Relaxed structures: MgCdSnSiO6

In MgCdSnSiO6, one Mg atom in 4 was replaced by Cu, Sb or Au. All runs used one cell of 40 atoms, in which the atoms and the lattice relaxed.

MgCdSnSiO6 (R3), relaxed in PBEsol:
{"group": "R3", "cell": {"a": 5.125, "c": 14.019}, "sites": [["Cd", "3a", 0, 0, 0.3755], ["Mg", "3a", 0, 0, 0.6425], ["O", "9b", 0.0198, 0.296, 0.2375], ["O", "9b", 0.0804, 0.736, 0.7538], ["Si", "3a", 0, 0, 0.1557], ["Sn", "3a", 0, 0, 0.8524]]}

Cu substituting for Mg in MgCdSnSiO6 (R3), 1 in 4, spin-polarized, relaxed in PBEsol:
{"group": "R3", "cell": {"a": 10.258, "c": 14.029}, "sites": [["Cd", "3a", 0, 0, 0.3751], ["Cd", "9b", 0.0009, 0.5014, 0.375], ["Cu", "3a", 0, 0, 0.6371], ["Mg", "9b", 0.0009, 0.5005, 0.6423], ["O", "9b", 0.0053, 0.2058, 0.4214], ["O", "9b", 0.0056, 0.7074, 0.4211], ["O", "9b", 0.0275, 0.841, 0.5719], ["O", "9b", 0.0285, 0.3428, 0.5713], ["O", "9b", 0.0342, 0.1611, 0.0872], ["O", "9b", 0.1481, 0.1378, 0.2374], ["O", "9b", 0.1571, 0.6857, 0.5704], ["O", "9b", 0.1739, 0.039, 0.7546], ["Si", "3a", 0, 0, 0.1555], ["Si", "9b", 0.0002, 0.4997, 0.1559], ["Sn", "3a", 0, 0, 0.8492], ["Sn", "9b", 0.0009, 0.4998, 0.8525]]}

Sb substituting for Mg in MgCdSnSiO6 (R3), 1 in 4, relaxed in PBEsol:
{"group": "R3", "cell": {"a": 10.367, "c": 14.414}, "sites": [["Cd", "3a", 0, 0, 0.3703], ["Cd", "9b", 0.1687, 0.8275, 0.7093], ["Mg", "9b", 0.1645, 0.3351, 0.9709], ["O", "9b", 0.001, 0.3582, 0.2407], ["O", "9b", 0.0041, 0.2046, 0.4222], ["O", "9b", 0.0125, 0.7096, 0.4216], ["O", "9b", 0.0257, 0.8385, 0.5662], ["O", "9b", 0.038, 0.1598, 0.0847], ["O", "9b", 0.1487, 0.1341, 0.2329], ["O", "9b", 0.1549, 0.6887, 0.5735], ["O", "9b", 0.1749, 0.0288, 0.7667], ["Sb", "3a", 0, 0, 0.6391], ["Si", "3a", 0, 0, 0.154], ["Si", "9b", 0.0003, 0.4966, 0.1571], ["Sn", "3a", 0, 0, 0.8599], ["Sn", "9b", 0.0056, 0.5042, 0.8464]]}

Au substituting for Mg in MgCdSnSiO6 (R3), 1 in 4, spin-polarized, relaxed in PBEsol:
{"group": "R3", "cell": {"a": 10.322, "c": 14.269}, "sites": [["Au", "3a", 0, 0, 0.6356], ["Cd", "3a", 0, 0, 0.3721], ["Cd", "9b", 0.1664, 0.8318, 0.707], ["Mg", "9b", 0.0004, 0.5009, 0.6395], ["O", "9b", 0.0064, 0.7062, 0.42], ["O", "9b", 0.0065, 0.2032, 0.4246], ["O", "9b", 0.0261, 0.3383, 0.5731], ["O", "9b", 0.0267, 0.8245, 0.5711], ["O", "9b", 0.0338, 0.1601, 0.087], ["O", "9b", 0.1473, 0.1368, 0.2356], ["O", "9b", 0.159, 0.6843, 0.5708], ["O", "9b", 0.1768, 0.0347, 0.761], ["Si", "3a", 0, 0, 0.1554], ["Si", "9b", 0.1659, 0.8321, 0.4904], ["Sn", "3a", 0, 0, 0.8502], ["Sn", "9b", 0.0037, 0.5006, 0.8489]]}

Au substituting for Mg in MgCdSnSiO6 (R3), 1 in 4, spin-polarized, relaxed in r2SCAN:
{"group": "R3", "cell": {"a": 10.308, "c": 14.305}, "sites": [["Au", "3a", 0, 0, 0.6366], ["Cd", "3a", 0, 0, 0.3713], ["Cd", "9b", 0.1666, 0.8325, 0.7061], ["Mg", "9b", 0.0001, 0.5007, 0.639], ["O", "9b", 0.0066, 0.7063, 0.4203], ["O", "9b", 0.0066, 0.2039, 0.4252], ["O", "9b", 0.0249, 0.3376, 0.5733], ["O", "9b", 0.0263, 0.8245, 0.5698], ["O", "9b", 0.034, 0.1599, 0.0877], ["O", "9b", 0.1476, 0.1372, 0.2353], ["O", "9b", 0.1588, 0.6837, 0.5712], ["O", "9b", 0.1767, 0.0354, 0.7625], ["Si", "3a", 0, 0, 0.1551], ["Si", "9b", 0.1654, 0.8318, 0.49], ["Sn", "3a", 0, 0, 0.8513], ["Sn", "9b", 0.004, 0.5008, 0.8483]]}
